Relaxed structures: TiVGe4

Films of TiVGe4 with (110) faces were cut to different thicknesses. Each has the bulk's composition, and bare surfaces. Indices refer to the conventional cell of the ordered crystal (F222). The in-plane lattice was held at the bulk's, and all atoms relaxed.

The (110) surface of TiVGe4 (F222), 4.3 Å film, relaxed in PBE (GPAW):
12
Lattice="4.9485 0 0 0 8.7304 0 0 0 16.6059" pbc="T T F"
Ge 4.271 4.762 6.846
Ge 1.779 6.157 6.78
Ge 1.221 2.61 7.327
Ge 3.73 8.303 7.251
Ti 3.691 2.165 7.723
V 1.228 0.011 7.808
V 2.537 4.377 8.798
Ti 0.073 6.53 8.883
Ge 2.543 6.975 9.279
Ge 0.034 3.938 9.354
Ge 4.441 0.397 9.76
Ge 1.985 1.791 9.826

The (110) surface of TiVGe4 (F222), 6.5 Å film, relaxed in PBE (GPAW):
18
Lattice="4.9485 0 0 0 8.7304 0 0 0 18.7588" pbc="T T F"
Ge 2.567 4.232 6.309
Ge 0.164 6.685 6.28
Ge 1.25 2.526 7.748
Ge 3.757 8.376 7.746
Ge 4.656 4.528 7.859
Ge 2.22 6.383 7.906
V 1.259 0.108 8.384
Ti 3.678 2.067 8.355
V 2.51 4.383 9.379
Ti 0.035 6.562 9.379
V 3.76 0.108 10.374
Ti 1.341 2.067 10.404
Ge 0.363 4.528 10.9
Ge 2.799 6.383 10.853
Ge 3.769 2.526 11.011
Ge 1.262 8.376 11.013
Ge 2.452 4.232 12.45
Ge 4.855 6.685 12.478

The (110) surface of TiVGe4 (F222), 8.6 Å film, spin-polarized, relaxed in PBE (GPAW):
24
Lattice="4.9485 0 0 0 8.7304 0 0 0 20.9116" pbc="T T F"
Ge 2.205 4.115 6.547
Ge 4.631 6.929 6.559
Ti 3.703 2.159 7.35
V 1.201 8.69 7.566
Ge 4.675 4.538 7.773
Ge 2.239 6.35 7.815
Ge 1.231 2.328 8.418
Ge 3.663 8.643 8.517
V 2.535 4.343 9.482
Ti 4.937 6.533 9.473
Ge 3.756 2.153 10.068
Ge 1.249 8.697 10.152
Ge 0.076 4.332 10.76
Ge 2.518 6.518 10.843
Ti 1.337 2.168 11.439
V 3.739 8.708 11.429
Ge 2.611 4.277 12.394
Ge 0.094 6.693 12.494
Ge 1.599 0.173 13.139
Ge 4.035 1.985 13.097
V 0.125 4.325 13.346
Ti 2.571 6.524 13.562
Ge 1.643 2.564 14.352
Ge 4.069 8.48 14.365
